Tetragonal Ta5VMo4 from first principles

The starting structure is a calculated one from the Alexandria database (agm003647942).

How was it computed?
The geometry is from r2SCAN (our DFT code, 500 eV cutoff) under symmetry constraints. Single-point runs followed with the hybrid HSE06 (our DFT code). Values from PBEsol (our DFT code) and the machine-learned potential SevenNet-0 follow a separate relaxation.

Computing times, on virtual CPUs of a shared AMD EPYC server
Method | k-points | One run
r2SCAN (our DFT code) | 11×11×2 | 60 s on 1 CPU
r2SCAN (VASP) | 11×11×2 | not given
PBEsol (our DFT code) | 11×11×2 | 39 s on 1 CPU
r2SCAN+SOC (our DFT code) | 11×11×2 | 54 s on 2 CPUs
HSE06 (our DFT code) | 10×10×2 | 43 s on 6 CPUs
SevenNet-0 | n/a | under 1 s on 1 CPU
One run is the wall time to compute the 10-atom cell from scratch, at fixed geometry with those k-points, plus any analysis of its bands, orbitals and charges, which differs between methods.

HSE06 tends to make a metal's bands too wide and its moments too large, so a GGA is often nearer to measurement. The density of states is a broadened average over interpolated bands, and can be 20% or more from the value at the Fermi level itself.

Where are the atoms?
{"space_group": "P4/mmm (No. 123)", "abc_angstrom": [3.209, 3.209, 15.983], "angles": [90, 90, 90], "sites": [["V", "1d", 0.5, 0.5, 0.5], ["Mo", "2h", 0.5, 0.5, 0.1008], ["Mo", "2h", 0.5, 0.5, 0.303], ["Ta", "1a", 0, 0, 0], ["Ta", "2g", 0, 0, 0.2011], ["Ta", "2g", 0, 0, 0.4014]]}

What does the calculation predict?
Formation energy (eV/atom): r2SCAN gives −0.151, PBEsol gives −0.146, SevenNet-0 gives −0.242
Volume per atom (Å³): r2SCAN gives 16.46, PBEsol gives 16.14, SevenNet-0 gives 16.72
Bulk modulus (GPa): PBEsol gives 236, SevenNet-0 gives 230
Density of states at E_F (states/eV per atom): r2SCAN gives 0.87, HSE06 gives 0.76, PBEsol gives 0.86
Shear modulus (GPa): PBEsol gives 80, SevenNet-0 gives 40
Debye temperature from elasticity (K): PBEsol gives 319, SevenNet-0 gives 229
Highest phonon at Γ (cm⁻¹): PBEsol gives 252, SevenNet-0 gives 186

It has no band gap in r2SCAN, and the states at the Fermi level are mainly Mo d, Ta d and V d. It has none in HSE06 either.

What is known of its stability?
At 0 K, PBEsol finds no imaginary vibration at the zone centre.